Crystal record: Au2SO3 (P21/c)

This crystal was built from Ag2SO3 (P21/c) by replacing Ag by Au.

The geometry is from r2SCAN (VASP, 520 eV cutoff) under symmetry constraints. Single-point runs followed with the hybrid HSE06 (VASP). Values from PBEsol (Quantum ESPRESSO) follow a separate relaxation.

Computing times, on virtual CPUs of a shared Intel Xeon server
Method | k-points | One run
r2SCAN (VASP) | 6×3×3 | not given
r2SCAN (GPAW) | 6×3×3 | 50 min on 8 CPUs
PBEsol (Quantum ESPRESSO) | 6×3×3 | not given
TASK (VASP) | 6×3×3 | not given
HSE06 (VASP) | 3×2×2 | not given
One run is the wall time to compute the 24-atom cell from scratch, at fixed geometry with those k-points, plus any analysis of its bands, orbitals and charges, which differs between methods.

An atom moved by 2.6 Å as the cell relaxed, so its bonds may not be those that it was built with. The cell's proportions changed by 151% as it relaxed. The formation energy's elemental references include the S8 molecule.

data_Au2SO3
_symmetry_space_group_name_H-M 'P21/c'
_symmetry_Int_Tables_number 14
_cell_length_a 5.02
_cell_length_b 9.881
_cell_length_c 9.105
_cell_angle_alpha 90
_cell_angle_beta 118.69
_cell_angle_gamma 90
loop_
_atom_site_label
_atom_site_fract_x
_atom_site_fract_y
_atom_site_fract_z
O1 0.207 0.1997 0.3547
O2 0.7696 0.2925 0.0069
O3 0.4944 0.1744 0.2026
S1 0.4873 0.2428 0.3479
Au1 0.4843 0.4654 0.3128
Au2 0.8193 0.4951 0.0886

At 0 K, the machine-learned potential SevenNet-0 finds no imaginary vibration in a supercell of 48 atoms.

Property | Method and value
Band gap (eV) | r2SCAN gives 1.70, HSE06 gives 2.48, PBEsol gives 1.40
Formation energy (eV/atom) | r2SCAN gives −0.651, PBEsol gives −0.592
Volume per atom (Å³) | r2SCAN gives 16.51, PBEsol gives 16.52
Harmonic-mean hole mass (m_e) | r2SCAN gives 1.18

In r2SCAN the gap is nearly direct; the valence edge is mainly Au d. In GPAW, r2SCAN gives a formation energy of −0.581 eV/atom. The machine-learned potential SevenNet-0 disagrees on the volume per atom, giving 19.69 Å³.